Relaxed structures: In4N3P

One point defect at a time was put into In4N3P: N vacancy (site 1 of 3); P interstitial. The perfect cell has 32 atoms. Its lattice was held, and the atoms relaxed.

In4N3P (Pm), relaxed in r2SCAN+D3(BJ):
{"group": "Pm", "cell": {"a": 5.989, "b": 3.669, "c": 6.409, "beta": 90.53}, "sites": [["In", "1a", 0.4844, 0, 0.331], ["In", "1a", 0.981, 0, 0.6348], ["In", "1b", 0.5474, 0.5, 0.8332], ["In", "1b", 0.9803, 0.5, 0.198], ["N", "1a", 0.1179, 0, 0.3297], ["N", "1a", 0.622, 0, 0.6538], ["N", "1b", 0.616, 0.5, 0.1773], ["P", "1b", 0.1311, 0.5, 0.8422]]}

A neutral N vacancy (site 1 of 3) in In4N3P (Pm), 32-atom cell, relaxed in r2SCAN:
31
Lattice="-5.9819 0 -6.4056 6.0381 0 -6.458 6.01 -7.365 -0.0262" pbc="T T T"
N 3.781 -5.523 -11.663
N 0.811 0 -10.76
In 2.979 -3.672 -10.72
In -0.022 -3.656 -8.76
In 5.988 -3.709 -8.787
In -0.047 0 -8.799
N 3.816 -3.74 -8.66
N -2.193 0 -8.652
In 3.258 -5.561 -7.555
P 0.712 -5.64 -7.53
P 6.933 -5.553 -7.481
In -2.752 -1.803 -7.529
P 0.923 -1.812 -7.455
In 9.418 -5.365 -7.425
In 3.408 -2 -7.399
N 3.735 -5.494 -5.368
N -2.275 -1.871 -5.342
In -0.055 -5.515 -5.165
In 5.936 -5.528 -5.195
In -0.074 -1.837 -5.169
N 3.753 -1.842 -5.231
In 5.955 -1.85 -5.191
In -3.05 0 -4.446
N 0.747 -3.682 -4.315
In 2.951 -3.693 -4.288
N 6.757 -3.683 -4.341
In 2.878 0 -4.266
N 0.638 0 -4.233
In -0.62 0 -2.398
N 3.788 -3.625 -2.229
P 0.684 -1.725 -1.098

A neutral N vacancy (site 1 of 3) in In4N3P (Pm), 32-atom cell, relaxed in PBEsol:
31
Lattice="-5.9652 0 -6.3857 6.0266 0 -6.4429 5.9959 -7.3297 -0.0286" pbc="T T T"
N 3.775 -5.501 -11.637
In 2.976 -3.658 -10.696
N 0.816 0 -10.728
In 5.983 -3.691 -8.76
In -0.046 0 -8.773
In -0.013 -3.638 -8.731
N 3.814 -3.721 -8.642
N -2.187 0 -8.63
P 0.713 -5.627 -7.507
In 3.253 -5.533 -7.535
P 6.929 -5.53 -7.455
In -2.743 -1.797 -7.507
In 9.41 -5.355 -7.421
In 3.414 -1.975 -7.392
P 0.933 -1.8 -7.427
N 3.726 -5.467 -5.354
N -2.27 -1.862 -5.326
In 5.92 -5.501 -5.183
In -0.076 -1.829 -5.155
N 3.744 -1.829 -5.222
In 5.94 -1.842 -5.177
In -0.056 -5.488 -5.149
In -3.044 0 -4.43
N 0.749 -3.664 -4.302
In 2.945 -3.672 -4.281
N 6.745 -3.666 -4.331
In 2.869 0 -4.257
N 0.635 0 -4.217
In -0.637 0 -2.399
N 3.783 -3.608 -2.228
P 0.682 -1.703 -1.093

A neutral N vacancy (site 1 of 3) in In4N3P (Pm), 32-atom cell, relaxed in r2SCAN+D3(BJ):
31
Lattice="-5.9595 0 -6.3812 6.0191 0 -6.4367 5.9893 -7.3379 -0.0278" pbc="T T T"
N 3.771 -5.506 -11.622
In 2.972 -3.661 -10.685
N 0.815 0 -10.719
In 5.971 -3.698 -8.756
In -0.047 0 -8.766
In -0.018 -3.64 -8.728
N 3.805 -3.725 -8.631
N -2.187 0 -8.62
P 0.709 -5.624 -7.505
In 3.246 -5.539 -7.528
P 6.918 -5.535 -7.455
In -2.743 -1.798 -7.5
In 9.396 -5.357 -7.406
In 3.407 -1.981 -7.378
P 0.928 -1.803 -7.427
N 3.722 -5.473 -5.35
N -2.268 -1.865 -5.322
In 5.916 -5.506 -5.18
In -0.073 -1.831 -5.153
N 3.741 -1.831 -5.213
In 5.937 -1.841 -5.174
In -0.052 -5.497 -5.146
In -3.035 0 -4.419
N 0.747 -3.668 -4.301
In 2.942 -3.677 -4.276
N 6.737 -3.669 -4.329
In 2.865 0 -4.252
N 0.635 0 -4.217
In -0.63 0 -2.394
N 3.775 -3.613 -2.222
P 0.679 -1.713 -1.096

A neutral P interstitial in In4N3P (Pm), 32-atom cell, spin-polarized, relaxed in r2SCAN:
33
Lattice="-5.9819 0 -6.4056 6.0381 0 -6.458 6.01 -7.365 -0.0262" pbc="T T T"
In 0.506 -1.769 -11.715
In 3.166 -3.763 -10.931
N 6.929 -7.244 -10.792
In 5.992 -7.248 -8.875
N 3.789 -3.656 -8.77
In -0.045 -3.643 -8.843
In 5.923 -3.631 -8.772
N 3.868 -7.174 -8.507
In 3.136 -1.779 -8.064
In 9.335 -5.593 -7.499
P 6.861 -5.456 -7.46
In 3.323 -5.341 -7.452
In -2.482 -1.806 -7.499
P 0.728 -1.766 -7.484
P 0.826 -5.43 -7.435
P 4.041 -1.164 -5.766
N 9.96 -6.853 -5.705
N 3.763 -5.312 -5.316
N -2.201 -1.73 -5.308
In -0.211 -5.55 -5.188
In 5.921 -5.362 -5.202
In 0.007 -1.78 -5.104
N 3.136 -1.754 -4.577
In 3.064 -7.209 -4.484
N 6.581 -7.198 -4.29
N 0.634 -3.722 -4.306
N 6.88 -3.612 -4.346
In 2.796 -3.792 -4.081
In 8.661 -7.1 -3.867
N 3.707 -7.243 -2.438
In 5.817 -7.262 -2.302
N 3.806 -3.752 -2.141
P 1.012 -1.753 -1.247

A neutral P interstitial in In4N3P (Pm), 32-atom cell, spin-polarized, relaxed in PBEsol:
33
Lattice="-5.9652 0 -6.3857 6.0266 0 -6.4429 5.9959 -7.3297 -0.0286" pbc="T T T"
In 0.455 -1.765 -11.694
In 3.135 -3.699 -10.879
N 6.947 -7.232 -10.772
In 5.995 -7.21 -8.869
In -0.042 -3.631 -8.834
N 3.788 -3.641 -8.757
In 5.917 -3.609 -8.754
N 3.878 -7.144 -8.481
In 3.145 -1.765 -8.011
In 9.318 -5.57 -7.486
In -2.445 -1.8 -7.472
P 0.729 -1.762 -7.476
P 0.842 -5.404 -7.424
P 6.852 -5.429 -7.437
In 3.332 -5.318 -7.435
N 9.938 -6.772 -5.658
P 4.021 -1.152 -5.73
N 3.748 -5.283 -5.306
N -2.149 -1.741 -5.292
In -0.172 -5.561 -5.179
In 5.896 -5.34 -5.193
In 0.072 -1.777 -5.089
N 3 -1.721 -4.599
In 3.074 -7.192 -4.482
N 6.866 -3.601 -4.352
N 6.55 -7.153 -4.273
N 0.623 -3.738 -4.298
In 2.787 -3.762 -4.076
In 8.621 -7.054 -3.834
N 3.69 -7.204 -2.438
In 5.791 -7.235 -2.291
N 3.799 -3.734 -2.14
P 1.032 -1.742 -1.243

A neutral P interstitial in In4N3P (Pm), 32-atom cell, spin-polarized, relaxed in r2SCAN+D3(BJ):
33
Lattice="-5.9595 0 -6.3812 6.0191 0 -6.4367 5.9893 -7.3379 -0.0278" pbc="T T T"
In 0.509 -1.764 -11.679
In 3.162 -3.755 -10.902
N 6.908 -7.216 -10.761
In 5.978 -7.219 -8.849
In -0.038 -3.63 -8.815
N 3.774 -3.644 -8.748
In 5.902 -3.614 -8.738
N 3.861 -7.146 -8.477
In 3.122 -1.773 -8.042
In 9.307 -5.568 -7.466
In -2.46 -1.799 -7.474
P 0.724 -1.758 -7.453
P 0.828 -5.409 -7.402
P 6.842 -5.435 -7.434
In 3.315 -5.319 -7.426
N 9.926 -6.835 -5.689
P 4.025 -1.172 -5.746
N 3.751 -5.29 -5.299
N -2.191 -1.728 -5.287
In -0.221 -5.526 -5.168
In 5.901 -5.34 -5.185
In 0.013 -1.774 -5.079
N 3.119 -1.751 -4.556
In 3.054 -7.183 -4.474
N 6.557 -7.169 -4.276
N 0.63 -3.711 -4.289
N 6.868 -3.6 -4.335
In 2.783 -3.784 -4.062
In 8.631 -7.069 -3.855
N 3.688 -7.212 -2.43
In 5.793 -7.233 -2.291
N 3.797 -3.74 -2.133
P 1.018 -1.742 -1.248
